Relaxed structures: TlCdSb

The outermost plane of Tl on both faces of a (010) film of TlCdSb was replaced by Na, In or Hg. The film has 24 atoms in its cell. They relaxed, at the in-plane lattice that an earlier step gave it.

A (010) film of TlCdSb, about 10 Å thick, relaxed in PBEsol:
24
Lattice="8.3909 0 0 0 8.0782 0 0 0 20.3907" pbc="T T F"
Sb 4.76 2.433 6.346
Sb 7.826 6.472 6.346
Tl 1.638 4.032 6.612
Tl 2.557 8.072 6.612
Cd 7.149 1.084 6.844
Cd 5.437 5.123 6.844
Sb 0.846 1.713 8.886
Sb 3.349 5.752 8.886
Cd 3.669 2.689 8.962
Cd 0.527 6.728 8.962
Tl 6.908 3.911 9.198
Tl 5.678 7.95 9.198
Tl 2.713 0.128 11.192
Tl 1.483 4.167 11.192
Cd 7.864 1.351 11.429
Cd 4.722 5.39 11.429
Sb 5.041 2.327 11.505
Sb 7.545 6.366 11.505
Cd 2.954 2.955 13.547
Cd 1.242 6.994 13.547
Tl 5.834 0.007 13.779
Tl 6.753 4.046 13.779
Sb 0.565 1.606 14.045
Sb 3.631 5.645 14.045

A (010) film of TlCdSb, about 10 Å thick, with Na for the outermost Tl, relaxed in PBEsol:
24
Lattice="8.3909 0 0 0 8.0782 0 0 0 20.7011" pbc="T T F"
Sb 4.706 2.387 6.437
Sb 7.88 6.427 6.437
Na 2.63 0.023 6.922
Na 1.566 4.062 6.922
Cd 7.046 0.968 6.972
Cd 5.54 5.007 6.972
Sb 0.75 1.714 9.054
Cd 3.634 2.674 9.053
Sb 3.446 5.753 9.054
Cd 0.562 6.713 9.053
Tl 6.84 3.943 9.469
Tl 5.746 7.982 9.469
Tl 2.644 0.096 11.232
Tl 1.551 4.135 11.232
Cd 7.829 1.365 11.648
Sb 4.945 2.325 11.647
Cd 4.757 5.404 11.648
Sb 7.641 6.364 11.647
Cd 2.851 3.071 13.729
Cd 1.345 7.11 13.729
Na 6.825 4.016 13.78
Na 5.761 8.055 13.78
Sb 0.511 1.652 14.265
Sb 3.685 5.691 14.265

A (010) film of TlCdSb, about 10 Å thick, with In for the outermost Tl, relaxed in PBEsol:
24
Lattice="8.3909 0 0 0 8.0782 0 0 0 20.7011" pbc="T T F"
Sb 4.668 2.418 6.528
Sb 7.919 6.457 6.528
In 2.507 0.019 6.86
In 1.688 4.058 6.86
Cd 7.079 1.052 6.964
Cd 5.508 5.091 6.964
Sb 0.841 1.749 8.968
Sb 3.354 5.788 8.968
Cd 3.692 2.692 9.181
Cd 0.503 6.731 9.181
Tl 6.892 3.916 9.386
Tl 5.694 7.955 9.386
Tl 2.697 0.123 11.315
Tl 1.499 4.163 11.315
Cd 7.888 1.347 11.52
Cd 4.699 5.386 11.52
Sb 5.037 2.29 11.733
Sb 7.55 6.329 11.733
Cd 2.883 2.987 13.737
Cd 1.312 7.026 13.737
In 6.703 4.02 13.841
In 5.884 8.059 13.841
Sb 0.472 1.621 14.173
Sb 3.723 5.661 14.173

A (010) film of TlCdSb, about 10 Å thick, with Hg for the outermost Tl, relaxed in PBEsol:
24
Lattice="8.3909 0 0 0 8.0782 0 0 0 20.7011" pbc="T T F"
Sb 4.421 2.376 6.508
Sb 8.165 6.416 6.508
Hg 2.494 0.094 6.877
Hg 1.702 4.133 6.877
Cd 6.874 0.941 7.003
Cd 5.712 4.98 7.003
Sb 0.776 1.828 8.909
Sb 3.42 5.867 8.909
Cd 3.684 2.694 9.206
Cd 0.512 6.733 9.206
Tl 6.847 3.888 9.578
Tl 5.74 7.927 9.578
Tl 2.651 0.151 11.123
Tl 1.544 4.19 11.123
Cd 7.879 1.345 11.495
Cd 4.707 5.384 11.495
Sb 4.971 2.211 11.792
Sb 7.615 6.25 11.792
Cd 2.679 3.098 13.698
Cd 1.517 7.137 13.698
Hg 6.689 3.945 13.825
Hg 5.897 7.984 13.825
Sb 0.226 1.663 14.193
Sb 3.97 5.702 14.193
